Monoclinic HfNbSi2O8 from first principles

HfNbSi2O8 was built from HfTiSi2O8 (P2; itself made from TiO2 by substitution) by replacing Ti by Sn, then replacing Sn by Nb.

How was it computed?
Structure relaxed by r2SCAN in the program VASP. Relaxed separately: PBE (VASP) and the machine-learned potential SevenNet-l3i5.

Computing times, on virtual CPUs of a shared server
Method | k-points | One run
r2SCAN (VASP) | 7×6×7 | not given
r2SCAN (GPAW) | 7×6×7 | 7.9 min on 8 CPUs
PBE (VASP) | 7×6×7 | not given
LAK (VASP) | 7×6×7 | not given
SevenNet-l3i5 | n/a | under 1 s on 1 CPU
One run is the wall time to compute the 12-atom cell from scratch, at fixed geometry with those k-points, plus any analysis of its bands, orbitals and charges, which differs between methods.

The density of states is a broadened average over interpolated bands, and can be 20% or more from the value at the Fermi level itself. The orbitals' densities at the program's own Fermi level add up to more than the r2SCAN density of states. Two such values in three are over 10% too low, and some by half.

Where are the atoms?
The crystal is monoclinic (P2). Its primitive cell in fractional coordinates:
a, b, c = 5.268, 5.328, 5.189 Å; α, β, γ = 90°, 117.46°, 90°
O 0.1942 0.2361 0.9103
O 0.1857 0.0181 0.4007
O 0.8058 0.2361 0.0897
O 0.8143 0.0181 0.5993
O 0.7371 0.7726 0.9502
O 0.74 0.4768 0.444
O 0.2629 0.7726 0.0498
O 0.26 0.4768 0.556
Si 0 0.0054 0
Si 0 0.2431 0.5
Nb 0.5 0.4884 0
Hf 0.5 0.7561 0.5

What is known of its stability?
At 0 K, SevenNet-l3i5 finds no imaginary vibration at the zone centre.

What does the calculation predict?
Property | Method and value
Formation energy (eV/atom) | r2SCAN gives −2.925, PBE gives −2.666, SevenNet-l3i5 gives −2.667
Volume per atom (Å³) | r2SCAN gives 10.77, PBE gives 11.08, SevenNet-l3i5 gives 11.07
Bulk modulus (GPa) | SevenNet-l3i5 gives 188
Density of states within 0.4 eV of E_F (states/eV per atom) | r2SCAN gives 0.31, PBE gives 0.31

It has no band gap in r2SCAN, and the states at the Fermi level are mainly Nb d.